Relaxed structures: HfV3O8

Biaxial strain was applied to HfV3O8 in the (001) plane. Positive strain is tensile. Indices refer to the conventional cell of the ordered crystal (Pmmm). On the tetragonal axes of the simpler crystal in which Hf and V aren't told apart, (001) is of the type {110}. The atoms and the rest of the lattice relaxed, so that the only stress is the imposed one.

HfV3O8 (Pmmm), spin-polarized, relaxed in PBEsol (GPAW):
{"group": "Pmmm", "cell": {"a": 2.958, "b": 6.53, "c": 6.548}, "sites": [["Hf", "1g", 0, 0.5, 0.5], ["O", "2o", 0.5, 0.1971, 0], ["O", "2p", 0.5, 0.289, 0.5], ["O", "2q", 0, 0, 0.3025], ["O", "2r", 0, 0.5, 0.1851], ["V", "1a", 0, 0, 0], ["V", "1d", 0.5, 0, 0.5], ["V", "1f", 0.5, 0.5, 0]]}

HfV3O8 (Pmmm), +1.5% biaxial strain in the (001) plane, spin-polarized, relaxed in PBEsol (GPAW):
{"group": "Pmmm", "cell": {"a": 3.002, "b": 6.504, "c": 6.628}, "sites": [["Hf", "1g", 0, 0.5, 0.5], ["O", "2m", 0, 0.3037, 0], ["O", "2n", 0, 0.183, 0.5], ["O", "2s", 0.5, 0, 0.1952], ["O", "2t", 0.5, 0.5, 0.2904], ["V", "1a", 0, 0, 0], ["V", "1d", 0.5, 0, 0.5], ["V", "1f", 0.5, 0.5, 0]]}

HfV3O8 (Pmmm), +3% biaxial strain in the (001) plane, spin-polarized, relaxed in PBEsol (GPAW):
{"group": "Pmmm", "cell": {"a": 3.046, "b": 6.464, "c": 6.726}, "sites": [["Hf", "1g", 0, 0.5, 0.5], ["O", "2m", 0, 0.3051, 0], ["O", "2n", 0, 0.1813, 0.5], ["O", "2s", 0.5, 0, 0.1928], ["O", "2t", 0.5, 0.5, 0.2919], ["V", "1a", 0, 0, 0], ["V", "1d", 0.5, 0, 0.5], ["V", "1f", 0.5, 0.5, 0]]}

HfV3O8 (Pmmm), +4.5% biaxial strain in the (001) plane, spin-polarized, relaxed in PBEsol (GPAW):
{"group": "Pmmm", "cell": {"a": 3.091, "b": 6.428, "c": 6.824}, "sites": [["Hf", "1g", 0, 0.5, 0.5], ["O", "2m", 0, 0.3065, 0], ["O", "2n", 0, 0.1799, 0.5], ["O", "2s", 0.5, 0, 0.1892], ["O", "2t", 0.5, 0.5, 0.2934], ["V", "1a", 0, 0, 0], ["V", "1d", 0.5, 0, 0.5], ["V", "1f", 0.5, 0.5, 0]]}

HfV3O8 (Pmmm), +4.5% biaxial strain in the (001) plane, other dimensions held, spin-polarized, relaxed in PBEsol (GPAW):
{"group": "Pmmm", "cell": {"a": 3.091, "b": 6.548, "c": 6.824}, "sites": [["Hf", "1g", 0, 0.5, 0.5], ["O", "2m", 0, 0.3075, 0], ["O", "2n", 0, 0.1802, 0.5], ["O", "2s", 0.5, 0, 0.1885], ["O", "2t", 0.5, 0.5, 0.2942], ["V", "1a", 0, 0, 0], ["V", "1d", 0.5, 0, 0.5], ["V", "1f", 0.5, 0.5, 0]]}
